Crystal record: Ta2CrGe3C6 (P3m1)

This crystal was built from Ta2TiSi3C6 (P3m1; itself made from SiC by substitution) by replacing Si by Ge, then replacing Ti by Cr.

Method
We optimised the atoms and lattice with plane-wave r2SCAN in our DFT code, keeping the symmetry. For comparison we relaxed it with the hybrid HSE06 (our DFT code) and PBEsol (our DFT code).

Computing times, on virtual CPUs of a shared AMD EPYC server
Method | k-points | One run
r2SCAN (our DFT code) | 11×11×2 | 2.3 min on 1 CPU
PBEsol (our DFT code) | 11×11×2 | 75 s on 1 CPU
MGGAC (VASP) | 11×11×2 | not given
SCAN (VASP) | 11×11×2 | not given
HSE06 (our DFT code) | 10×10×2 | 97 s on 8 CPUs
HISS (our DFT code) | 10×10×2 | 91 s on 8 CPUs
PBEsol+DMFT (w2dynamics) | 14×14×2 | not given
One run is the wall time to compute the 12-atom cell from scratch, at fixed geometry with those k-points, plus any analysis of its bands, orbitals and charges, which differs between methods. DMFT's k-points and times are for primitive cells, which can have fewer atoms, and one run covers its bands and all the iterations of its loop.

r2SCAN tends to overstate a metal's moments. The formation energy's elemental references include diamond-cubic C. HSE06 tends to make a metal's bands too wide and its moments too large, so a GGA is often nearer to measurement. Bulk Ta2CrGe3C6 was computed with parallel spins. At its relaxed geometry under PBEsol, the lower of two antiparallel starts ends within 15 meV per magnetic atom, so the true order is left open. That test may not hold for r2SCAN, which finds much larger moments.

Structure
The crystal is trigonal (P3m1). Its primitive cell in POSCAR format:
Ta2CrGe3C6
1.0
0 -2.8295 1.6336
0 2.8295 1.6336
-16.4599 0 0
C Ge Cr Ta
6 3 1 2
Direct
0.3333 0.6667 0.8744
0.3333 0.6667 0.379
0.6667 0.3333 0.6987
0 0 0.2182
0 0 0.5396
0.6667 0.3333 0.0372
0 0 0.3424
0.3333 0.6667 0.5041
0.3333 0.6667 0.9985
0 0 0.663
0.6667 0.3333 0.823
0.6667 0.3333 0.1681

Properties
Property | r2SCAN | HSE06 | PBEsol
Formation energy (eV/atom) | 0.283 | 0.373 | 0.388
Spin moment per atom (μB) | 0.21 | 0.23 | 0.13
Volume per atom (Å³) | 12.68 | 12.67 | 12.39
Bulk modulus (GPa) | 181 | n/a | 188

It has no band gap in r2SCAN, and the states at the Fermi level are mainly Ta d and C p. It has none in HSE06 or HISS either. Dynamical mean-field theory (PBEsol+DMFT in w2dynamics; U = 4.5 eV and J = 0.7 eV on Cr d) describes the paramagnet at 600 K. Such results depend on U and J. The paramagnet is a bad metal, in which d electrons of Cr scatter too strongly to form quasiparticles, so it has no mass enhancement. It has unscreened d moments of up to 2.0 μB.

Stability
At 0 K, PBEsol finds no imaginary vibration at the zone centre. In r2SCAN it is unstable against its elements.